Relaxed structures: GaAlB4N6

In GaAlB4N6, one Al atom in 4 was replaced by Ge or Pb. All runs used one cell of 48 atoms, in which the atoms and the lattice relaxed.

Ge substituting for Al in GaAlB4N6 (P3m1), 1 in 4, spin-polarized, relaxed in PBE (VASP):
{"group": "P3m1", "cell": {"a": 5.523, "c": 13.987}, "sites": [["Al", "3d", 0.5006, 0.0013, 0.1663], ["B", "1a", 0, 0, 0.4887], ["B", "1a", 0, 0, 0.8381], ["B", "1c", "2/3", "1/3", 0.3362], ["B", "1c", "2/3", "1/3", 0.9905], ["B", "3d", 0.0015, 0.5007, 0.8383], ["B", "3d", 0.1655, 0.3311, 0.9875], ["B", "3d", 0.1679, 0.3359, 0.3394], ["B", "3d", 0.5004, 0.0009, 0.4887], ["Ga", "1c", "2/3", "1/3", 0.6656], ["Ga", "3d", 0.1667, 0.3334, 0.6656], ["Ge", "1a", 0, 0, 0.1695], ["N", "1a", 0, 0, 0.0146], ["N", "1a", 0, 0, 0.3768], ["N", "1a", 0, 0, 0.7298], ["N", "1c", "2/3", "1/3", 0.2261], ["N", "1c", "2/3", "1/3", 0.5256], ["N", "1c", "2/3", "1/3", 0.8781], ["N", "3d", 0.0003, 0.5002, 0.0287], ["N", "3d", 0.1666, 0.3332, 0.5256], ["N", "3d", 0.1683, 0.3367, 0.876], ["N", "3d", 0.1704, 0.3407, 0.2306], ["N", "3d", 0.5002, 0.0003, 0.3771], ["N", "3d", 0.5002, 0.0003, 0.7298]]}

Pb substituting for Al in GaAlB4N6 (P3m1), 1 in 4, spin-polarized, relaxed in PBE (VASP):
{"group": "P3m1", "cell": {"a": 5.57, "c": 14.104}, "sites": [["Al", "3d", 0, 0.5, 0.1698], ["B", "1a", 0, 0, 0.4896], ["B", "1a", 0, 0, 0.8356], ["B", "1c", "2/3", "1/3", 0.3391], ["B", "1c", "2/3", "1/3", 0.9893], ["B", "3d", 0.0026, 0.5013, 0.836], ["B", "3d", 0.167, 0.3339, 0.9832], ["B", "3d", 0.169, 0.3381, 0.3423], ["B", "3d", 0.5009, 0.0017, 0.4904], ["Ga", "1c", "2/3", "1/3", 0.6657], ["Ga", "3d", 0.1667, 0.3333, 0.6655], ["N", "1a", 0, 0, 0.0026], ["N", "1a", 0, 0, 0.3785], ["N", "1a", 0, 0, 0.7287], ["N", "1c", "2/3", "1/3", 0.2278], ["N", "1c", "2/3", "1/3", 0.5275], ["N", "1c", "2/3", "1/3", 0.8771], ["N", "3d", 0.0006, 0.5003, 0.0277], ["N", "3d", 0.1664, 0.3329, 0.5269], ["N", "3d", 0.1702, 0.3404, 0.8732], ["N", "3d", 0.1807, 0.3614, 0.2363], ["N", "3d", 0.5002, 0.0005, 0.7286], ["N", "3d", 0.5009, 0.0018, 0.3803], ["Pb", "1a", 0, 0, 0.1581]]}
